Trigonal Pb4MgSnTe6 from first principles

This crystal was derived from Pb4CdSnTe6 (P-3m1; itself made from PbTe by substitution) by replacing Cd by Mg.

The geometry is from PBE (our DFT code, 420 eV cutoff) under symmetry constraints. Single-point runs followed with the hybrid PBE0 (VASP). Values from the machine-learned potential MACE-MPA-0 follow a separate relaxation.

Computing times, on virtual CPUs of a shared Intel Xeon (Granite Rapids) server
Method | k-points | One run
PBE (our DFT code) | 6×6×1 | 66 s on 1 CPU
r2SCAN+SOC (our DFT code) | 6×6×1 | 5.7 min on 2 CPUs
PBE0 (VASP) | 3×3×1 | not given
MACE-MPA-0 | n/a | under 1 s on 1 CPU
One run is the wall time to compute the 12-atom cell from scratch, at fixed geometry with those k-points, plus any analysis of its bands, orbitals and charges, which differs between methods.

The PBE0 k-mesh misses a band edge, which was reached by a step of 0.32 eV along the PBE bands. Spin-orbit coupling is left out of the properties listed below, though the crystal holds Pb and Te.

Property | PBE | PBE0 | MACE-MPA-0
Band gap (eV) | 0.63 | 1.57 | n/a
Formation energy (eV/atom) | −0.448 | n/a | −0.469
Volume per atom (Å³) | 33.54 | n/a | 33.50
Bulk modulus (GPa) | 40 | n/a | 39
Harmonic-mean hole mass (m_e) | 0.13 | n/a | n/a
Shear modulus (GPa) | 22 | n/a | 21
Highest TO phonon at Γ (cm⁻¹) | 191 | n/a | 198

In PBE the gap is nearly direct; the valence edge is mainly Te p.

At 0 K, PBE finds no imaginary vibration at the zone centre.

Trigonal, P-3m1 (No. 164), with a = 4.554 Å, c = 22.409 Å
Mg 1a (0, 0, 0)
Sn 1b (0, 0, 1/2)
Te 2d (1/3, 2/3, 0.4186), 2c (0, 0, 0.2454), 2d (2/3, 1/3, 0.0704)
Pb 2d (2/3, 1/3, 0.3315), 2d (1/3, 2/3, 0.1591)

Mg has 6 Te at 3.07 Å; Sn has 6 Te at 3.20 Å.